Relaxed structures from a DFT study of Zr on Be's site in BeO (P63mc)

They can include metastable forms and reference structures, such as a clean host or a free molecule. Learned potentials proposed many of the starting structures, and made any amorphous part.

A periodic cell (Be51O52Zr, charge +2), relaxed in r2SCAN:
104
Lattice="6.7271 6.991 0 -2.6908 9.3213 0 4.0363 2.3303 8.741" pbc="T T T"
Be 1.427 4.005 0.014
Be 5.293 6.085 0.015
Be 2.687 6.228 0.002
Be -1.278 8.413 0.011
Be 3.889 8.554 0.011
Be 0.156 10.864 0.015
Be 2.723 10.886 0.006
Be 5.314 11.015 0.012
Be 1.337 13.173 0.006
Be 4.012 13.227 0.006
O 1.344 3.88 1.648
O 0.001 6.215 1.645
O 5.371 6.218 1.649
O 1.343 8.545 1.645
O 4.042 8.546 1.64
O -1.347 8.551 1.639
O -0.002 10.867 1.648
O 5.392 10.881 1.64
O 4.029 3.874 1.659
O 2.694 6.216 1.654
O 2.704 10.877 1.652
O 4.028 13.216 1.652
O 6.726 8.545 1.84
Be 2.696 3.104 2.201
Be 4.018 5.423 2.197
Be 1.345 5.457 2.19
Be 0.014 7.758 2.194
Be 2.676 7.766 2.192
Be 1.367 10.086 2.19
Be 4.039 10.104 2.196
Be 2.691 12.429 2.191
Be 5.382 12.451 2.191
Be 4.035 14.757 2.194
Be 5.307 7.731 2.277
Be -1.276 10.052 2.277
Be 6.725 10.182 2.276
O 1.345 5.442 3.823
O 0 7.766 3.831
O 2.689 7.775 3.826
O 1.348 10.095 3.822
O 4.044 10.095 3.828
O 5.384 12.43 3.826
O 4.04 14.764 3.825
O 2.694 3.108 3.861
O 4.035 5.426 3.859
O 5.367 7.762 3.865
O 8.085 7.755 3.865
O 6.724 10.117 3.864
O 2.685 12.432 3.857
Be 4.037 3.881 4.344
Be 2.675 6.231 4.347
Be 2.694 10.854 4.344
Be 4.054 13.214 4.344
Be 1.335 3.906 4.366
Be 5.397 6.213 4.365
Be 1.34 8.544 4.365
Be 4.024 8.547 4.382
Be 6.728 8.548 4.382
Be 0.01 10.855 4.366
Be 5.37 10.887 4.381
Be 6.728 13.209 4.364
Be 5.388 15.519 4.383
O 2.675 6.241 5.991
O 5.407 6.226 6
O 4.037 8.539 6.021
O 9.409 8.52 6
O 1.335 8.555 6.016
O 6.734 8.552 6.021
O 2.693 10.846 5.989
O 5.369 10.881 6.021
O 8.05 10.892 6
O 4.066 13.209 5.989
O 6.74 13.209 6.016
O 5.378 15.52 6.024
O 4.036 3.884 6.183
Be 4.037 5.564 6.436
Be 9.309 10.038 6.44
Be 2.802 12.364 6.431
Be 8.054 7.739 6.544
Be 2.675 7.8 6.541
Be 5.394 7.789 6.543
Be 1.34 10.093 6.532
Be 4.046 10.078 6.543
Be 6.701 10.102 6.543
Be 5.415 12.429 6.542
Be 8.073 12.442 6.532
Be 4.046 14.751 6.536
Be 6.728 14.758 6.549
O 4.038 5.746 8.116
O 9.15 9.946 8.118
O 2.961 12.274 8.113
O 6.698 5.4 8.211
O 8.029 7.704 8.206
O 2.657 7.836 8.202
O 5.408 7.808 8.201
O 4.059 10.055 8.198
O 6.678 10.098 8.199
O 5.459 12.424 8.204
O 8.119 12.421 8.207
O 6.727 14.759 8.21
O 8.057 17.134 8.209
Zr 4.038 3.875 8.623
Be 4.05 8.541 8.739
Be 5.371 10.864 8.74

A periodic cell (Be51O52Zr, atomic moments summing to 1.5 μB), relaxed in r2SCAN:
104
Lattice="6.7271 6.991 0 -2.6908 9.3213 0 4.0363 2.3303 8.741" pbc="T T T"
Be 1.383 3.994 0.008
Be 5.275 6.127 0.011
Be -1.265 8.456 0.005
Be 3.919 8.523 0.005
Be 0.129 10.83 0.01
Be 2.745 10.88 0.008
Be 5.358 11.007 0.008
Be 1.32 13.157 0.008
Be 4.006 13.252 0.007
O 0.002 6.21 1.65
O -1.342 8.54 1.647
O 1.338 8.546 1.65
O 4.029 8.547 1.648
O 5.385 10.89 1.65
O 1.351 3.889 1.654
O 4.03 3.871 1.66
O 2.697 6.22 1.656
O 5.366 6.21 1.655
O 0.009 10.867 1.654
O 2.706 10.879 1.657
O 4.027 13.217 1.656
O 6.726 8.547 1.915
Be 2.689 3.099 2.195
Be 1.347 5.444 2.186
Be 4.027 5.428 2.198
Be 0.003 7.764 2.191
Be 2.686 7.772 2.189
Be 5.368 7.766 2.234
Be -1.339 10.089 2.234
Be 1.356 10.093 2.186
Be 4.048 10.099 2.186
Be 6.727 10.112 2.234
Be 2.689 12.43 2.195
Be 5.383 12.439 2.189
Be 4.033 14.768 2.183
O 2.69 3.104 3.849
O 1.346 5.445 3.823
O 4.032 5.428 3.849
O 0.002 7.764 3.835
O 2.685 7.776 3.83
O 1.351 10.093 3.822
O 4.045 10.095 3.829
O 2.689 12.429 3.846
O 5.386 12.434 3.828
O 4.04 14.764 3.823
O 8.091 7.748 3.872
O 5.358 7.758 3.872
O 6.723 10.126 3.872
Be 4.048 13.214 4.349
Be 1.337 3.899 4.365
Be 4.034 3.879 4.396
Be 2.681 6.226 4.353
Be 5.389 6.214 4.365
Be 1.341 8.547 4.369
Be 4.03 8.543 4.38
Be 6.728 8.547 4.363
Be 0.005 10.858 4.365
Be 2.695 10.86 4.35
Be 5.376 10.885 4.379
Be 6.732 13.207 4.369
Be 5.384 15.525 4.381
O 2.669 6.247 5.983
O 5.414 6.23 5.993
O 4.036 8.536 6.024
O 9.408 8.511 5.992
O 1.334 8.557 6.018
O 6.735 8.554 6.021
O 2.695 10.836 5.982
O 5.367 10.882 6.023
O 8.043 10.897 5.992
O 4.076 13.211 5.98
O 6.744 13.21 6.017
O 5.378 15.515 6.026
O 4.038 3.882 6.081
Be 4.037 5.569 6.505
Be 9.303 10.034 6.506
Be 1.338 10.111 6.547
Be 2.807 12.361 6.495
Be 8.09 12.434 6.547
Be 4.031 14.742 6.549
Be 8.058 7.74 6.553
Be 2.673 7.795 6.555
Be 5.398 7.783 6.553
Be 4.041 10.078 6.556
Be 6.706 10.105 6.552
Be 5.414 12.431 6.554
Be 6.728 14.758 6.556
O 4.037 5.886 8.099
O 9.025 9.873 8.099
O 3.087 12.202 8.089
O 6.692 5.389 8.213
O 8.018 7.669 8.209
O 5.431 7.829 8.205
O 2.632 7.863 8.207
O 4.067 10.024 8.202
O 6.648 10.108 8.203
O 5.495 12.43 8.207
O 8.129 12.422 8.21
O 6.728 14.76 8.212
O 8.052 17.146 8.212
Zr 4.031 3.885 8.485
Be 4.051 8.53 8.737
Be 6.733 8.565 8.739
Be 5.362 10.869 8.737

A periodic cell (Be51O52Zr, charge -2), relaxed in r2SCAN:
104
Lattice="6.7271 6.991 0 -2.6908 9.3213 0 4.0363 2.3303 8.741" pbc="T T T"
Be 5.282 6.125 0.025
Be 2.725 6.264 0
Be 3.944 8.507 0.03
Be 1.309 13.143 0.001
Be 1.411 4.043 0.076
Be 5.331 11.069 0.086
O -1.358 8.548 1.639
O 1.333 8.549 1.65
O -0.004 10.861 1.635
O 2.693 10.868 1.637
O 4.024 13.23 1.643
O 1.374 3.928 1.698
O 4.03 3.866 1.657
O 0.002 6.223 1.655
O 2.707 6.234 1.667
O 5.364 6.203 1.672
O 4.022 8.547 1.668
O 5.358 10.924 1.704
O 6.718 8.597 1.811
Be 2.681 3.094 2.19
Be 4.029 5.422 2.219
Be 1.354 5.47 2.218
Be -0.01 7.78 2.191
Be 2.687 7.779 2.201
Be 5.393 7.786 2.188
Be -1.373 10.118 2.191
Be 1.342 10.1 2.177
Be 4.037 10.102 2.191
Be 6.729 10.127 2.214
Be 2.697 12.418 2.166
Be 5.38 12.462 2.208
Be 4.024 14.775 2.189
O 2.661 3.079 3.8
O 1.351 5.463 3.839
O 8.062 7.75 3.84
O -0.01 7.782 3.824
O 2.686 7.785 3.83
O 5.364 7.761 3.849
O 1.342 10.095 3.812
O 4.049 10.085 3.825
O 2.73 12.395 3.775
O 5.39 12.44 3.824
O 4.026 14.761 3.823
O 4.029 5.402 3.862
O 6.716 10.126 3.855
Be 4.045 13.204 4.342
Be 4.045 3.792 4.373
Be 1.339 3.904 4.362
Be 2.689 6.227 4.395
Be 5.365 6.211 4.389
Be 1.33 8.547 4.372
Be 4.038 8.541 4.382
Be 6.723 8.554 4.363
Be 2.697 10.846 4.355
Be -0.016 10.857 4.379
Be 5.38 10.89 4.376
Be 6.733 13.217 4.426
Be 5.363 15.528 4.393
O 4.092 3.42 5.859
O 2.704 6.345 5.981
O 5.407 6.288 6.003
O 4.054 8.542 6.028
O 1.311 8.555 6.006
O 6.735 8.573 6.017
O 2.742 10.736 5.972
O 5.376 10.881 6.016
O 8.049 10.862 5.956
O 4.054 13.19 5.952
O 6.649 13.263 5.987
O 5.328 15.514 6.027
O 6.674 17.757 5.99
Be 2.792 12.326 6.432
Be 2.632 3.075 6.516
Be 1.321 10.101 6.521
Be 6.735 10.133 6.545
Be 5.43 12.453 6.526
Be 6.699 14.726 6.532
Be 8.044 7.725 6.559
Be 2.653 7.822 6.554
Be 5.411 7.806 6.561
Be 4.062 10.069 6.558
Be 3.944 14.709 6.56
Be 4.045 5.695 6.727
Be 8.737 12.107 6.759
O 8.989 9.809 8.137
O 3.009 12.206 8.056
Zr 3.986 3.997 8.248
O 6.673 5.395 8.23
O 8.009 7.649 8.223
O 2.604 7.911 8.211
O 5.464 7.884 8.215
O 4.057 10.046 8.213
O 6.647 10.141 8.208
O 5.456 12.436 8.201
O 6.714 14.755 8.211
O 8.035 17.138 8.196
O 4.042 6.069 8.304
O 8.154 12.42 8.282
Be 4.051 8.54 8.737
Be 2.726 10.808 8.729
Be 5.353 10.885 8.73
Be 4.098 13.157 8.728
Be 6.774 13.194 8.705
Be 8.018 15.599 8.732

A periodic cell (Be51O52Zr, charge -2, atomic moments summing to 1.4 μB), relaxed in r2SCAN:
104
Lattice="6.7271 6.991 0 -2.6908 9.3213 0 4.0363 2.3303 8.741" pbc="T T T"
Be 5.32 6.101 0.01
Be 4.118 8.602 0.001
Be 1.299 13.159 0.003
Be 1.44 4.087 0.072
Be 5.31 10.964 0.065
O -1.355 8.53 1.641
O 1.338 8.546 1.643
O -0.01 10.858 1.64
O 1.376 3.922 1.694
O 4.02 3.869 1.662
O 0.002 6.211 1.652
O 2.712 6.237 1.671
O 5.369 6.2 1.668
O 4.034 8.551 1.669
O 2.675 10.879 1.654
O 5.356 10.919 1.703
O 4.014 13.22 1.652
O 6.735 8.574 1.812
Be 2.682 3.092 2.199
Be 4.03 5.425 2.219
Be 1.354 5.467 2.213
Be -0.005 7.768 2.18
Be 2.698 7.787 2.183
Be 5.389 7.787 2.192
Be -1.367 10.097 2.192
Be 1.341 10.094 2.173
Be 4.034 10.101 2.181
Be 6.717 10.118 2.211
Be 2.685 12.419 2.182
Be 5.373 12.45 2.2
Be 4.023 14.763 2.19
O 2.673 3.077 3.82
O 1.343 5.458 3.836
O 8.064 7.742 3.841
O -0.012 7.778 3.816
O 2.684 7.787 3.821
O 1.339 10.086 3.81
O 4.047 10.083 3.827
O 2.713 12.394 3.804
O 5.376 12.434 3.824
O 4.02 14.752 3.831
O 4.022 5.4 3.872
O 5.365 7.753 3.856
O 6.72 10.12 3.856
Be 2.697 10.832 4.349
Be 4.045 3.798 4.41
Be 1.339 3.905 4.368
Be 2.673 6.235 4.38
Be 5.359 6.202 4.393
Be 1.326 8.54 4.364
Be 4.036 8.537 4.38
Be 6.725 8.55 4.363
Be -0.016 10.843 4.364
Be 5.38 10.885 4.376
Be 4.037 13.197 4.357
Be 6.718 13.215 4.418
Be 5.362 15.521 4.384
O 4.105 3.471 5.942
O 5.383 6.256 6.018
O 2.663 6.373 5.963
O 4.055 8.533 6.029
O 1.295 8.555 6
O 6.738 8.57 6.013
O 2.738 10.724 5.971
O 5.381 10.878 6.02
O 8.068 10.858 5.964
O 4.027 13.186 5.976
O 6.615 13.273 5.97
O 5.319 15.521 6.022
O 6.682 17.754 5.973
Be 2.625 3.024 6.49
Be 1.32 10.081 6.529
Be 2.801 12.262 6.459
Be 5.423 12.452 6.533
Be 3.972 14.722 6.549
Be 6.689 14.721 6.536
Be 8.044 7.728 6.557
Be 2.629 7.838 6.566
Be 5.419 7.807 6.567
Be 4.073 10.055 6.564
Be 6.748 10.143 6.561
Be 3.953 5.785 6.703
Be 8.7 12.141 6.803
O 9.118 9.78 8.096
O 3.007 12.163 8.08
Zr 4.01 4.085 8.249
O 6.657 5.388 8.222
O 8.018 7.664 8.221
O 2.593 7.897 8.209
O 5.503 7.914 8.214
O 4.084 10.023 8.213
O 6.725 10.167 8.208
O 5.425 12.435 8.201
O 7.996 12.539 8.231
O 6.676 14.783 8.21
O 8.052 17.099 8.195
O 4.085 6.132 8.277
Be 4.048 8.516 8.73
Be 6.792 8.635 8.74
Be 2.74 10.781 8.729
Be 5.395 10.876 8.722
Be 4.089 13.13 8.729
Be 6.704 13.235 8.712
Be 8.016 15.571 8.734

A periodic cell (Be51O52Zr, charge -4), relaxed in r2SCAN:
104
Lattice="6.7271 6.991 0 -2.6908 9.3213 0 4.0363 2.3303 8.741" pbc="T T T"
Be 1.381 4.015 0.077
Be 5.282 6.124 0.074
Be -1.263 8.438 0.098
Be 3.902 8.526 0.094
Be 0.138 10.813 0.079
Be 5.348 11.02 0.097
O 4.039 3.877 1.622
O 0.007 6.198 1.644
O 2.687 6.252 1.61
O 1.322 8.544 1.645
O 2.7 10.852 1.609
O 4.051 13.216 1.609
O 1.376 3.933 1.71
O 5.4 6.18 1.709
O -1.341 8.484 1.741
O 3.987 8.573 1.742
O 0.049 10.867 1.709
O 5.335 10.91 1.744
O 6.732 8.554 1.863
Be 2.669 3.088 2.138
Be 4.026 5.474 2.118
Be 2.735 12.4 2.079
Be 1.355 5.464 2.205
Be 0.005 7.747 2.228
Be 2.666 7.783 2.212
Be 5.374 7.771 2.223
Be -1.337 10.08 2.228
Be 1.365 10.089 2.204
Be 4.02 10.11 2.231
Be 6.721 10.12 2.222
Be 5.378 12.448 2.212
Be 4.038 14.735 2.224
O 2.624 3.072 3.702
O 4.017 5.509 3.68
O 2.761 12.38 3.655
O 1.349 5.458 3.82
O 0.011 7.761 3.826
O 2.686 7.777 3.823
O 1.357 10.088 3.822
O 5.39 12.436 3.824
O 4.032 14.744 3.84
Be 4.041 3.878 3.935
O 8.076 7.75 3.851
O 5.367 7.77 3.86
O 4.042 10.091 3.853
O 6.71 10.125 3.859
Be 1.341 3.902 4.364
Be 2.686 6.222 4.366
Be 5.381 6.208 4.364
Be 1.341 8.537 4.444
Be 4.026 8.538 4.395
Be 6.733 8.548 4.374
Be 0.001 10.867 4.362
Be 2.688 10.867 4.362
Be 5.377 10.893 4.395
Be 4.037 13.2 4.364
Be 6.731 13.217 4.444
Be 5.389 15.524 4.449
O 4.063 3.881 5.375
O 2.749 6.218 5.945
O 5.377 6.246 5.948
O 9.391 8.588 5.943
O 2.723 10.861 5.944
O 8.05 10.86 5.946
O 4.013 13.15 5.946
O 1.367 8.417 5.986
O 4.042 8.54 6.02
O 6.728 8.56 6.013
O 5.367 10.869 6.019
O 6.605 13.249 5.984
O 5.482 15.612 5.992
Be 2.951 3.246 6.346
Be 4.039 5.15 6.354
Be 2.455 12.571 6.363
Be 2.657 7.736 6.519
Be 5.393 7.739 6.525
Be 8.115 7.755 6.511
Be 4 10.103 6.537
Be 6.75 10.13 6.528
Be 5.373 12.468 6.516
Be 6.73 14.755 6.478
Be 6.073 5.055 6.787
Be 1.345 10.861 6.784
Be 8.743 12.046 6.789
O 8.03 7.676 8.202
O 2.633 7.849 8.201
O 5.445 7.828 8.188
O 4.052 10.007 8.205
O 6.639 10.133 8.194
O 5.483 12.432 8.196
O 6.73 14.755 8.204
O 6.675 5.379 8.285
O 8.15 12.409 8.282
O 8.054 17.162 8.273
Zr 4.031 3.883 8.354
O 4.032 5.916 8.472
O 8.992 9.867 8.469
O 3.099 12.176 8.463
Be 4.049 8.503 8.707
Be 6.746 8.586 8.689
Be 5.336 10.88 8.708
Be 6.79 13.194 8.664
Be 5.353 15.479 8.659
Be 8.048 15.592 8.665

A periodic cell (Be51O52Zr, charge -3, atomic moments summing to 0.7 μB), relaxed in r2SCAN:
104
Lattice="6.7271 6.991 0 -2.6908 9.3213 0 4.0363 2.3303 8.741" pbc="T T T"
Be 1.357 3.99 0.042
Be 5.279 6.159 0.037
Be 3.916 8.546 0.031
Be 5.342 10.997 0.035
Be -1.24 8.407 0.115
Be 0.175 10.812 0.1
O 4.037 3.885 1.621
O 0.013 6.192 1.649
O 2.685 6.239 1.612
O 2.71 10.858 1.63
O 4.044 13.211 1.628
O 1.348 3.912 1.673
O 5.394 6.214 1.669
O 1.332 8.539 1.651
O 4.012 8.561 1.69
O 0.065 10.867 1.726
O 5.36 10.892 1.695
O -1.332 8.474 1.754
O 6.744 8.549 1.885
Be 2.672 3.09 2.137
Be 4.033 5.474 2.116
Be 2.715 12.414 2.112
Be 1.357 5.449 2.195
Be 0.015 7.738 2.236
Be 2.681 7.776 2.199
Be 5.383 7.775 2.228
Be -1.32 10.071 2.239
Be 1.374 10.082 2.219
Be 4.041 10.1 2.207
Be 6.726 10.11 2.234
Be 5.384 12.437 2.194
Be 4.035 14.743 2.216
O 2.624 3.069 3.711
O 4.031 5.509 3.691
O 2.726 12.402 3.707
O 1.362 5.443 3.824
O 0.02 7.74 3.845
O 2.698 7.771 3.823
O 1.366 10.08 3.834
O 4.053 10.091 3.834
O 5.401 12.431 3.823
O 4.028 14.747 3.837
O 8.091 7.738 3.862
O 5.372 7.768 3.862
O 6.722 10.125 3.872
Be 4.009 3.897 4.019
Be 1.361 3.884 4.375
Be 2.709 6.218 4.37
Be 5.384 6.207 4.365
Be 1.354 8.536 4.446
Be 4.034 8.539 4.39
Be 6.742 8.539 4.37
Be 0.012 10.859 4.368
Be 2.697 10.865 4.36
Be 5.381 10.884 4.391
Be 4.041 13.202 4.357
Be 6.744 13.201 4.4
Be 5.391 15.514 4.443
O 3.929 3.954 5.48
O 2.737 10.872 5.939
O 4.065 13.155 5.937
O 2.706 6.207 5.988
O 5.368 6.233 5.964
O 1.372 8.423 5.996
O 4.048 8.535 6.018
O 6.74 8.546 6.014
O 9.395 8.581 5.962
O 5.378 10.864 6.022
O 8.056 10.887 5.993
O 6.74 13.17 6.02
O 5.488 15.569 5.998
Be 2.42 12.587 6.347
Be 2.844 3.169 6.45
Be 4.065 5.278 6.45
Be 5.4 7.741 6.529
Be 8.115 7.727 6.515
Be 2.673 7.763 6.536
Be 4.007 10.1 6.541
Be 6.743 10.101 6.54
Be 5.374 12.438 6.536
Be 8.127 12.412 6.541
Be 6.75 14.784 6.513
Be 6.122 5.032 6.789
Be 1.381 10.837 6.788
O 8.032 7.688 8.199
O 5.439 7.809 8.189
O 2.637 7.852 8.211
O 4.069 9.99 8.202
O 6.643 10.117 8.197
O 5.51 12.434 8.197
O 8.116 12.435 8.219
O 6.732 14.763 8.208
O 6.681 5.371 8.291
O 4.01 5.877 8.284
O 9.016 9.914 8.279
O 8.063 17.166 8.284
Zr 4.118 3.832 8.381
O 3.168 12.137 8.489
Be 4.054 8.499 8.716
Be 6.736 8.571 8.698
Be 5.343 10.874 8.719
Be 6.788 13.213 8.713
Be 5.353 15.491 8.677
Be 8.049 15.596 8.691

A periodic cell (Be51O52Zr, charge -1, atomic moments summing to 0.7 μB), relaxed in r2SCAN:
104
Lattice="6.7271 6.991 0 -2.6908 9.3213 0 4.0363 2.3303 8.741" pbc="T T T"
Be 5.29 6.12 0.019
Be 0.014 6.224 0
Be 2.719 6.26 0.004
Be 3.94 8.514 0.031
Be 1.317 13.153 0.003
Be 1.424 4.059 0.073
Be 5.337 11.075 0.089
O 1.335 8.548 1.646
O -1.359 8.551 1.634
O -0.008 10.865 1.632
O 2.694 10.872 1.644
O 4.023 13.23 1.649
O 1.371 3.919 1.694
O 4.029 3.868 1.657
O 0.002 6.222 1.654
O 2.705 6.231 1.667
O 5.362 6.208 1.665
O 4.025 8.544 1.662
O 5.365 10.922 1.699
O 6.701 8.59 1.793
Be 2.687 3.096 2.196
Be 4.027 5.422 2.218
Be 1.351 5.467 2.216
Be -0.009 7.778 2.188
Be 2.683 7.778 2.199
Be 5.377 7.776 2.213
Be -1.373 10.112 2.188
Be 1.342 10.097 2.173
Be 4.038 10.102 2.191
Be 6.723 10.127 2.223
Be 2.694 12.421 2.177
Be 5.379 12.463 2.212
Be 4.023 14.773 2.189
O 2.675 3.08 3.819
O 1.348 5.456 3.839
O 8.06 7.749 3.834
O -0.011 7.778 3.824
O 2.685 7.783 3.828
O 1.341 10.091 3.809
O 4.05 10.081 3.824
O 2.72 12.396 3.799
O 5.387 12.437 3.83
O 4.023 14.759 3.828
O 4.025 5.401 3.868
O 5.363 7.75 3.86
O 6.72 10.118 3.857
Be 2.699 10.837 4.343
Be 4.047 13.203 4.349
Be 4.05 3.805 4.393
Be 1.338 3.901 4.356
Be 2.681 6.23 4.377
Be 5.362 6.196 4.396
Be 1.327 8.545 4.365
Be 4.035 8.537 4.382
Be 6.722 8.546 4.364
Be -0.016 10.846 4.357
Be 5.38 10.886 4.375
Be 6.732 13.214 4.423
Be 5.366 15.525 4.38
O 4.108 3.502 5.938
O 5.38 6.234 6.028
O 2.681 6.351 5.978
O 4.053 8.534 6.029
O 1.309 8.559 6.005
O 6.731 8.556 6.016
O 2.736 10.742 5.968
O 5.38 10.876 6.016
O 8.058 10.852 5.963
O 4.055 13.192 5.968
O 6.673 13.247 5.997
O 5.338 15.515 6.022
O 6.682 17.772 5.979
Be 2.815 12.284 6.429
Be 2.615 3.029 6.465
Be 1.324 10.093 6.521
Be 6.725 10.12 6.543
Be 5.439 12.448 6.531
Be 3.992 14.724 6.546
Be 6.709 14.721 6.535
Be 8.045 7.723 6.553
Be 2.647 7.84 6.554
Be 5.406 7.791 6.564
Be 4.067 10.063 6.554
Be 3.962 5.72 6.698
Be 8.621 12.165 6.737
O 9.048 9.844 8.121
O 3.004 12.228 8.059
O 6.675 5.399 8.22
O 8.018 7.668 8.217
O 2.611 7.908 8.211
O 5.459 7.884 8.214
O 4.062 10.055 8.207
O 6.668 10.132 8.205
O 5.465 12.434 8.203
O 6.717 14.758 8.211
O 8.041 17.142 8.194
Zr 3.983 4.004 8.279
O 4.057 6.054 8.286
O 8.153 12.423 8.284
Be 2.737 10.812 8.728
Be 5.365 10.881 8.731
Be 4.12 13.159 8.726
Be 6.771 13.203 8.72
Be 8.023 15.597 8.739

A periodic cell (Be51O52Zr, charge +1, atomic moments summing to 0.8 μB), relaxed in r2SCAN:
104
Lattice="6.7271 6.991 0 -2.6908 9.3213 0 4.0363 2.3303 8.741" pbc="T T T"
Be 1.405 3.989 0.011
Be 5.274 6.086 0.015
Be 2.683 6.226 -0.001
Be -1.269 8.459 0.009
Be 3.883 8.539 0.008
Be 0.138 10.855 0.012
Be 2.74 10.887 0.008
Be 5.361 10.998 0.008
Be 1.332 13.163 0.008
Be 4.018 13.235 0.008
O 0.003 6.214 1.647
O -1.34 8.546 1.644
O 1.343 8.547 1.647
O 4.033 8.545 1.643
O 5.392 10.886 1.644
O 1.349 3.884 1.653
O 4.031 3.872 1.662
O 2.695 6.217 1.654
O 5.367 6.215 1.653
O 0.008 10.87 1.654
O 2.708 10.878 1.655
O 4.031 13.218 1.654
O 6.723 8.538 1.89
Be 2.691 3.102 2.197
Be 1.345 5.447 2.188
Be 4.021 5.425 2.198
Be 0.009 7.763 2.192
Be 2.68 7.768 2.192
Be -1.318 10.074 2.25
Be 1.361 10.091 2.188
Be 4.049 10.103 2.189
Be 6.724 10.129 2.246
Be 2.692 12.43 2.191
Be 5.386 12.443 2.188
Be 4.038 14.764 2.187
Be 5.341 7.75 2.268
O 1.345 5.444 3.824
O 0.003 7.767 3.833
O 2.689 7.775 3.83
O 1.352 10.095 3.824
O 4.044 10.096 3.828
O 5.387 12.433 3.826
O 4.04 14.765 3.822
O 2.695 3.107 3.859
O 4.035 5.427 3.856
O 5.362 7.761 3.872
O 8.088 7.752 3.867
O 6.723 10.119 3.868
O 2.687 12.433 3.853
Be 2.695 10.859 4.348
Be 4.055 13.216 4.346
Be 1.332 3.903 4.359
Be 4.037 3.882 4.37
Be 2.678 6.228 4.351
Be 5.395 6.214 4.367
Be 1.343 8.546 4.367
Be 4.028 8.547 4.382
Be 6.731 8.549 4.374
Be 0.007 10.854 4.36
Be 5.374 10.887 4.376
Be 6.731 13.211 4.365
Be 5.387 15.524 4.378
O 2.675 6.244 5.99
O 5.415 6.23 5.995
O 4.038 8.541 6.024
O 9.408 8.512 5.993
O 1.337 8.557 6.019
O 6.734 8.555 6.022
O 2.693 10.847 5.988
O 5.368 10.883 6.02
O 8.039 10.896 5.992
O 4.073 13.215 5.98
O 6.743 13.209 6.017
O 5.382 15.519 6.022
O 4.034 3.882 6.149
Be 9.287 10.027 6.449
Be 4.04 5.577 6.481
Be 8.053 7.737 6.546
Be 2.677 7.8 6.548
Be 1.34 10.103 6.539
Be 4.044 10.082 6.55
Be 6.696 10.103 6.549
Be 2.816 12.36 6.472
Be 5.414 12.433 6.549
Be 8.081 12.44 6.538
Be 4.046 14.751 6.542
Be 5.396 7.787 6.551
Be 6.731 14.759 6.55
O 4.064 5.802 8.103
O 9.05 9.891 8.103
O 3.026 12.273 8.103
O 6.711 5.402 8.208
O 8.018 7.682 8.206
O 2.653 7.842 8.203
O 5.412 7.816 8.204
O 4.055 10.051 8.2
O 6.649 10.102 8.204
O 5.481 12.433 8.207
O 8.131 12.414 8.207
O 6.735 14.762 8.208
O 8.055 17.15 8.211
Zr 3.991 3.826 8.552
Be 4.049 8.542 8.739
Be 5.36 10.873 8.739

A periodic cell (Be51O52Zr, charge -1, atomic moments summing to 0.7 μB), relaxed in r2SCAN:
104
Lattice="6.7271 6.991 0 -2.6908 9.3213 0 4.0363 2.3303 8.741" pbc="T T T"
Be 0.018 6.219 0.018
Be 5.303 6.177 0.023
Be 2.725 6.274 0.02
Be -1.29 8.501 0.016
Be 3.95 8.548 0.013
Be 1.329 8.558 0.011
Be 0.102 10.845 0.012
Be 2.74 10.894 0.018
Be 1.32 13.179 0.027
Be 3.993 13.292 0.017
Be 1.407 4.059 0.094
Be 5.334 11.071 0.093
O 1.376 3.938 1.716
O 4.036 3.888 1.678
O 0.007 6.232 1.677
O 2.712 6.247 1.682
O 5.367 6.234 1.672
O -1.345 8.558 1.662
O 1.343 8.559 1.669
O 4.034 8.568 1.659
O 0.006 10.877 1.655
O 2.7 10.89 1.665
O 5.356 10.936 1.714
O 4.026 13.248 1.669
O 6.725 8.617 1.847
Be 2.689 3.11 2.209
Be 4.037 5.444 2.231
Be 1.362 5.481 2.227
Be -0.002 7.788 2.207
Be 2.699 7.791 2.212
Be 5.398 7.805 2.209
Be -1.369 10.127 2.202
Be 1.349 10.108 2.195
Be 4.044 10.115 2.21
Be 6.726 10.144 2.231
Be 2.697 12.442 2.2
Be 5.381 12.475 2.222
Be 4.027 14.796 2.202
O 2.669 3.088 3.831
O 1.349 10.097 3.83
O 4.051 10.096 3.845
O 2.719 12.415 3.824
O 4.028 14.775 3.842
O 4.037 5.417 3.88
O 1.36 5.471 3.859
O -0.002 7.779 3.855
O 2.696 7.785 3.853
O 5.366 7.77 3.871
O 8.069 7.753 3.857
O 6.72 10.141 3.88
O 5.397 12.455 3.854
Be 4.037 3.823 4.409
Be 1.341 3.908 4.368
Be 2.71 6.228 4.41
Be 5.37 6.221 4.409
Be 4.043 8.549 4.399
Be 1.343 8.552 4.386
Be 6.727 8.561 4.369
Be -0.011 10.851 4.369
Be 2.699 10.856 4.367
Be 5.38 10.896 4.393
Be 4.047 13.223 4.361
Be 6.743 13.222 4.402
Be 5.369 15.536 4.399
O 4.038 3.528 5.944
O 2.689 6.287 6.033
O 5.402 6.274 6.036
O 4.051 8.543 6.047
O 1.324 8.553 6.027
O 6.741 8.572 6.03
O 2.728 10.773 5.988
O 5.376 10.89 6.039
O 8.05 10.902 5.986
O 4.076 13.208 5.978
O 6.756 13.212 6.043
O 5.353 15.502 6.045
O 6.678 17.766 5.99
Be 9.32 10.004 6.46
Be 1.332 10.107 6.542
Be 2.791 12.333 6.457
Be 8.045 7.726 6.572
Be 2.673 7.82 6.582
Be 5.412 7.809 6.583
Be 4.055 10.077 6.581
Be 6.725 10.123 6.562
Be 5.414 12.442 6.564
Be 8.148 12.429 6.58
Be 3.972 14.73 6.583
Be 6.717 14.76 6.57
Be 4.045 5.699 6.766
O 9.037 9.893 8.076
O 3.072 12.219 8.07
O 6.686 5.416 8.249
O 8.03 7.692 8.232
O 2.609 7.921 8.23
O 5.467 7.89 8.232
O 4.068 10.051 8.23
O 6.666 10.145 8.218
O 5.486 12.45 8.22
O 8.137 12.452 8.243
O 6.721 14.777 8.229
O 8.046 17.166 8.205
Zr 4.039 3.959 8.308
O 4.039 6.06 8.318
